Relaxed structures: KScTi2O6

Hydrostatic pressure was applied to KScTi2O6. The atoms and the lattice relaxed at each pressure.

KScTi2O6 (Pmm2), at 5 GPa, relaxed in PBEsol (VASP):
{"group": "Pmm2", "cell": {"a": 3.351, "b": 7.425, "c": 4.74}, "sites": [["K", "1d", 0.5, 0.5, 0.3817], ["O", "1a", 0, 0, 0.0143], ["O", "1b", 0, 0.5, 0.8263], ["O", "2g", 0, 0.1784, 0.4967], ["O", "2h", 0.5, 0.2457, 0.0339], ["Sc", "1c", 0.5, 0, 0.2838], ["Ti", "2g", 0, 0.2466, 0.8563]]}

KScTi2O6 (Pmm2), at 10 GPa, relaxed in PBEsol (VASP):
{"group": "Pmm2", "cell": {"a": 3.299, "b": 7.383, "c": 4.682}, "sites": [["K", "1d", 0.5, 0.5, 0.3832], ["O", "1a", 0, 0, 0.0087], ["O", "1b", 0, 0.5, 0.8234], ["O", "2g", 0, 0.1778, 0.4923], ["O", "2h", 0.5, 0.2479, 0.0394], ["Sc", "1c", 0.5, 0, 0.2893], ["Ti", "2g", 0, 0.2468, 0.8561]]}

KScTi2O6 (Pmm2), at 15 GPa, relaxed in PBEsol (VASP):
{"group": "Pmm2", "cell": {"a": 3.255, "b": 7.346, "c": 4.631}, "sites": [["K", "1d", 0.5, 0.5, 0.3844], ["O", "1a", 0, 0, 0.004], ["O", "1b", 0, 0.5, 0.822], ["O", "2g", 0, 0.1777, 0.4886], ["O", "2h", 0.5, 0.2494, 0.0438], ["Sc", "1c", 0.5, 0, 0.293], ["Ti", "2g", 0, 0.2471, 0.8559]]}
